Relaxed structures: C24H20O4

Hydrostatic pressure was applied to C24H20O4. The atoms and the lattice relaxed at each pressure.

C24H20O4 (P21/c), relaxed in r2SCAN+D3(BJ) (doubtful: two programs disagree under rVV10):
{"group": "P2_1/c", "cell": {"a": 11.987, "b": 4.924, "c": 18.204, "beta": 126.12}, "sites": [["C", "4e", 0.0108, 0.1077, 0.9789], ["C", "4e", 0.0459, 0.5492, 0.8866], ["C", "4e", 0.0614, 0.7421, 0.3411], ["C", "4e", 0.0868, 0.5305, 0.1365], ["C", "4e", 0.1016, 0.7421, 0.0941], ["C", "4e", 0.152, 0.1914, 0.0096], ["C", "4e", 0.1626, 0.0905, 0.4579], ["C", "4e", 0.1914, 0.6756, 0.3655], ["C", "4e", 0.2928, 0.0206, 0.4815], ["C", "4e", 0.3074, 0.6845, 0.9357], ["C", "4e", 0.3308, 0.028, 0.7396], ["C", "4e", 0.4297, 0.2189, 0.8153], ["H", "4e", 0.0287, 0.1325, 0.2128], ["H", "4e", 0.2023, 0.5127, 0.3303], ["H", "4e", 0.2029, 0.7005, 0.6152], ["H", "4e", 0.3421, 0.6802, 0.2641], ["H", "4e", 0.3448, 0.029, 0.6856], ["H", "4e", 0.3813, 0.1302, 0.5369], ["H", "4e", 0.4067, 0.2348, 0.8649], ["H", "4e", 0.4091, 0.7384, 0.955], ["H", "4e", 0.4226, 0.0791, 0.2884], ["H", "4e", 0.4651, 0.6441, 0.65], ["O", "4e", 0.193, 0.1171, 0.7031], ["O", "4e", 0.2603, 0.0924, 0.0754]]}

C24H20O4 (P21/c), relaxed in rVV10 (doubtful: two programs disagree under rVV10):
{"group": "P2_1/c", "cell": {"a": 11.945, "b": 4.862, "c": 18.539, "beta": 126.2}, "sites": [["C", "4e", 0.0111, 0.1086, 0.9788], ["C", "4e", 0.0475, 0.551, 0.886], ["C", "4e", 0.0638, 0.74, 0.3402], ["C", "4e", 0.0868, 0.5287, 0.1372], ["C", "4e", 0.1022, 0.7409, 0.0944], ["C", "4e", 0.1538, 0.194, 0.0097], ["C", "4e", 0.1654, 0.0886, 0.4577], ["C", "4e", 0.1955, 0.6729, 0.365], ["C", "4e", 0.2972, 0.0185, 0.4815], ["C", "4e", 0.3126, 0.6871, 0.9356], ["C", "4e", 0.3352, 0.0335, 0.741], ["C", "4e", 0.4334, 0.2209, 0.8189], ["H", "4e", 0.0271, 0.1301, 0.214], ["H", "4e", 0.205, 0.7012, 0.6158], ["H", "4e", 0.2068, 0.5098, 0.3295], ["H", "4e", 0.3466, 0.6824, 0.2624], ["H", "4e", 0.3505, 0.047, 0.6883], ["H", "4e", 0.3866, 0.1282, 0.5371], ["H", "4e", 0.4086, 0.2249, 0.8673], ["H", "4e", 0.4157, 0.7416, 0.9551], ["H", "4e", 0.4268, 0.0679, 0.2956], ["H", "4e", 0.4598, 0.6469, 0.6467], ["O", "4e", 0.1943, 0.1206, 0.7046], ["O", "4e", 0.2637, 0.0961, 0.0764]]}

C24H20O4 (P21/c), relaxed in r2SCAN+D4:
{"group": "P2_1/c", "cell": {"a": 12.021, "b": 4.939, "c": 18.261, "beta": 126.21}, "sites": [["C", "4e", 0.0107, 0.1074, 0.9789], ["C", "4e", 0.0457, 0.5472, 0.8869], ["C", "4e", 0.0611, 0.745, 0.3414], ["C", "4e", 0.0867, 0.5322, 0.1363], ["C", "4e", 0.1014, 0.7431, 0.094], ["C", "4e", 0.1516, 0.1911, 0.0098], ["C", "4e", 0.1622, 0.0918, 0.4581], ["C", "4e", 0.1908, 0.6787, 0.3659], ["C", "4e", 0.2921, 0.0221, 0.4818], ["C", "4e", 0.3066, 0.6821, 0.9361], ["C", "4e", 0.3304, 0.027, 0.7395], ["C", "4e", 0.4288, 0.2194, 0.8143], ["H", "4e", 0.0289, 0.1361, 0.2125], ["H", "4e", 0.2016, 0.5166, 0.3307], ["H", "4e", 0.2027, 0.6996, 0.6153], ["H", "4e", 0.3423, 0.6799, 0.2646], ["H", "4e", 0.3442, 0.0264, 0.6855], ["H", "4e", 0.3805, 0.1311, 0.5371], ["H", "4e", 0.4059, 0.2375, 0.8637], ["H", "4e", 0.4081, 0.7358, 0.9554], ["H", "4e", 0.4214, 0.0802, 0.2867], ["H", "4e", 0.466, 0.6455, 0.6506], ["O", "4e", 0.1927, 0.1149, 0.7029], ["O", "4e", 0.2598, 0.0929, 0.0756]]}

C24H20O4 (P21/c), at 2 GPa, relaxed in r2SCAN+D3(BJ) (doubtful: two programs disagree under rVV10):
{"group": "P2_1/c", "cell": {"a": 11.531, "b": 4.687, "c": 17.615, "beta": 125.29}, "sites": [["C", "4e", 0.0117, 0.1124, 0.9783], ["C", "4e", 0.0498, 0.5786, 0.8851], ["C", "4e", 0.0665, 0.699, 0.3394], ["C", "4e", 0.0868, 0.5043, 0.1378], ["C", "4e", 0.1033, 0.7303, 0.0958], ["C", "4e", 0.1571, 0.1994, 0.0091], ["C", "4e", 0.169, 0.0699, 0.4568], ["C", "4e", 0.2006, 0.627, 0.3646], ["C", "4e", 0.3031, 0.5035, 0.9805], ["C", "4e", 0.3193, 0.7238, 0.9351], ["C", "4e", 0.3362, 0.0537, 0.743], ["C", "4e", 0.437, 0.2415, 0.3179], ["H", "4e", 0.0258, 0.0818, 0.2145], ["H", "4e", 0.2078, 0.7088, 0.6172], ["H", "4e", 0.2123, 0.0495, 0.8303], ["H", "4e", 0.3438, 0.6594, 0.2708], ["H", "4e", 0.3541, 0.0392, 0.6889], ["H", "4e", 0.393, 0.1145, 0.5361], ["H", "4e", 0.4088, 0.2077, 0.3666], ["H", "4e", 0.4242, 0.7161, 0.4551], ["H", "4e", 0.4344, 0.0364, 0.288], ["H", "4e", 0.4557, 0.6733, 0.6438], ["O", "4e", 0.1948, 0.157, 0.7032], ["O", "4e", 0.2682, 0.0935, 0.0755]]}

C24H20O4 (P21/c), at 2 GPa, relaxed in rVV10 (doubtful: two programs disagree under rVV10):
{"group": "P2_1/c", "cell": {"a": 11.484, "b": 4.653, "c": 17.915, "beta": 124.93}, "sites": [["C", "4e", 0.0114, 0.1132, 0.9779], ["C", "4e", 0.0488, 0.581, 0.8837], ["C", "4e", 0.0651, 0.6961, 0.3374], ["C", "4e", 0.0883, 0.5028, 0.1381], ["C", "4e", 0.1046, 0.729, 0.0953], ["C", "4e", 0.1571, 0.2023, 0.0072], ["C", "4e", 0.1692, 0.0663, 0.4549], ["C", "4e", 0.1998, 0.6217, 0.3617], ["C", "4e", 0.304, 0.5098, 0.9777], ["C", "4e", 0.3197, 0.7309, 0.9318], ["C", "4e", 0.3412, 0.0599, 0.742], ["C", "4e", 0.4404, 0.2465, 0.3213], ["H", "4e", 0.028, 0.0795, 0.2162], ["H", "4e", 0.2098, 0.7106, 0.6156], ["H", "4e", 0.211, 0.0551, 0.8267], ["H", "4e", 0.348, 0.664, 0.2639], ["H", "4e", 0.3615, 0.067, 0.6892], ["H", "4e", 0.3951, 0.1066, 0.5329], ["H", "4e", 0.4103, 0.2358, 0.3693], ["H", "4e", 0.4251, 0.7068, 0.4511], ["H", "4e", 0.4382, 0.0276, 0.2979], ["H", "4e", 0.4511, 0.6701, 0.6424], ["O", "4e", 0.1973, 0.1603, 0.7032], ["O", "4e", 0.2698, 0.0961, 0.073]]}

C24H20O4 (P21/c), at 2 GPa, relaxed in r2SCAN+D4:
{"group": "P2_1/c", "cell": {"a": 11.545, "b": 4.694, "c": 17.642, "beta": 125.23}, "sites": [["C", "4e", 0.0118, 0.1122, 0.9783], ["C", "4e", 0.05, 0.5776, 0.8854], ["C", "4e", 0.0667, 0.7006, 0.3397], ["C", "4e", 0.0863, 0.5054, 0.1376], ["C", "4e", 0.1029, 0.7308, 0.0956], ["C", "4e", 0.1568, 0.199, 0.0091], ["C", "4e", 0.1689, 0.0704, 0.457], ["C", "4e", 0.2006, 0.6285, 0.3649], ["C", "4e", 0.3028, 0.5033, 0.9807], ["C", "4e", 0.319, 0.7231, 0.9354], ["C", "4e", 0.3353, 0.0525, 0.7425], ["C", "4e", 0.4361, 0.2427, 0.317], ["H", "4e", 0.0254, 0.0841, 0.2142], ["H", "4e", 0.2072, 0.7082, 0.617], ["H", "4e", 0.2123, 0.0474, 0.8306], ["H", "4e", 0.3431, 0.6602, 0.2703], ["H", "4e", 0.353, 0.0376, 0.6883], ["H", "4e", 0.3926, 0.1141, 0.5363], ["H", "4e", 0.4081, 0.208, 0.3657], ["H", "4e", 0.4238, 0.7168, 0.4555], ["H", "4e", 0.4336, 0.0383, 0.287], ["H", "4e", 0.4569, 0.672, 0.6448], ["O", "4e", 0.1941, 0.1554, 0.7029], ["O", "4e", 0.2677, 0.093, 0.0752]]}

C24H20O4 (P21/c), at 4 GPa, relaxed in r2SCAN+D3(BJ):
{"group": "P2_1/c", "cell": {"a": 11.189, "b": 4.546, "c": 17.357, "beta": 124.39}, "sites": [["C", "4e", 0.0107, 0.116, 0.9773], ["C", "4e", 0.0465, 0.5977, 0.8819], ["C", "4e", 0.0614, 0.672, 0.3349], ["C", "4e", 0.0915, 0.0128, 0.6382], ["C", "4e", 0.1075, 0.7206, 0.0952], ["C", "4e", 0.1578, 0.2062, 0.0052], ["C", "4e", 0.1688, 0.0548, 0.4521], ["C", "4e", 0.1971, 0.5963, 0.3576], ["C", "4e", 0.3045, 0.5221, 0.9732], ["C", "4e", 0.319, 0.7493, 0.4266], ["C", "4e", 0.3452, 0.0756, 0.7423], ["C", "4e", 0.4443, 0.2337, 0.3246], ["H", "4e", 0.0333, 0.0512, 0.2177], ["H", "4e", 0.2075, 0.0873, 0.8226], ["H", "4e", 0.2136, 0.7188, 0.6143], ["H", "4e", 0.3483, 0.6524, 0.263], ["H", "4e", 0.3696, 0.0831, 0.69], ["H", "4e", 0.3967, 0.0997, 0.5276], ["H", "4e", 0.4131, 0.2325, 0.3738], ["H", "4e", 0.4249, 0.685, 0.4445], ["H", "4e", 0.4412, 0.0082, 0.3029], ["H", "4e", 0.4458, 0.6842, 0.6394], ["O", "4e", 0.2009, 0.1829, 0.7015], ["O", "4e", 0.2718, 0.0959, 0.0699]]}

C24H20O4 (P21/c), at 4 GPa, relaxed in rVV10:
{"group": "P2_1/c", "cell": {"a": 11.221, "b": 4.539, "c": 17.583, "beta": 124.31}, "sites": [["C", "4e", 0.0114, 0.116, 0.9774], ["C", "4e", 0.0487, 0.5972, 0.882], ["C", "4e", 0.0646, 0.6725, 0.3352], ["C", "4e", 0.09, 0.0119, 0.6386], ["C", "4e", 0.1066, 0.7218, 0.0956], ["C", "4e", 0.159, 0.2069, 0.0055], ["C", "4e", 0.171, 0.0544, 0.4528], ["C", "4e", 0.201, 0.595, 0.3587], ["C", "4e", 0.3074, 0.5238, 0.9744], ["C", "4e", 0.323, 0.747, 0.4282], ["C", "4e", 0.3458, 0.0773, 0.7423], ["C", "4e", 0.445, 0.2298, 0.3237], ["H", "4e", 0.0301, 0.052, 0.2179], ["H", "4e", 0.2119, 0.0893, 0.8239], ["H", "4e", 0.2133, 0.7166, 0.6151], ["H", "4e", 0.35, 0.6529, 0.2629], ["H", "4e", 0.3691, 0.0869, 0.6897], ["H", "4e", 0.3997, 0.0973, 0.5292], ["H", "4e", 0.4139, 0.2278, 0.3727], ["H", "4e", 0.4296, 0.6811, 0.4469], ["H", "4e", 0.4422, 0.0023, 0.3021], ["H", "4e", 0.4448, 0.6868, 0.6406], ["O", "4e", 0.2, 0.1835, 0.7023], ["O", "4e", 0.2737, 0.0961, 0.0708]]}

C24H20O4 (P21/c), at 4 GPa, relaxed in r2SCAN+D4:
{"group": "P2_1/c", "cell": {"a": 11.214, "b": 4.558, "c": 17.356, "beta": 124.48}, "sites": [["C", "4e", 0.0106, 0.1158, 0.9773], ["C", "4e", 0.046, 0.5966, 0.8819], ["C", "4e", 0.0607, 0.6735, 0.335], ["C", "4e", 0.0917, 0.0121, 0.6381], ["C", "4e", 0.1076, 0.7209, 0.0952], ["C", "4e", 0.1573, 0.2058, 0.0051], ["C", "4e", 0.1681, 0.056, 0.452], ["C", "4e", 0.196, 0.5985, 0.3575], ["C", "4e", 0.3034, 0.5199, 0.9728], ["C", "4e", 0.3178, 0.7481, 0.9263], ["C", "4e", 0.3452, 0.0745, 0.7425], ["C", "4e", 0.4442, 0.235, 0.3249], ["H", "4e", 0.0339, 0.0526, 0.2175], ["H", "4e", 0.2064, 0.0846, 0.8225], ["H", "4e", 0.2135, 0.7188, 0.6143], ["H", "4e", 0.3484, 0.6528, 0.2632], ["H", "4e", 0.3698, 0.0816, 0.6902], ["H", "4e", 0.3956, 0.102, 0.5272], ["H", "4e", 0.4131, 0.234, 0.374], ["H", "4e", 0.4235, 0.6882, 0.4441], ["H", "4e", 0.4409, 0.0101, 0.303], ["H", "4e", 0.4459, 0.6836, 0.639], ["O", "4e", 0.2011, 0.1817, 0.7015], ["O", "4e", 0.2713, 0.0956, 0.0699]]}
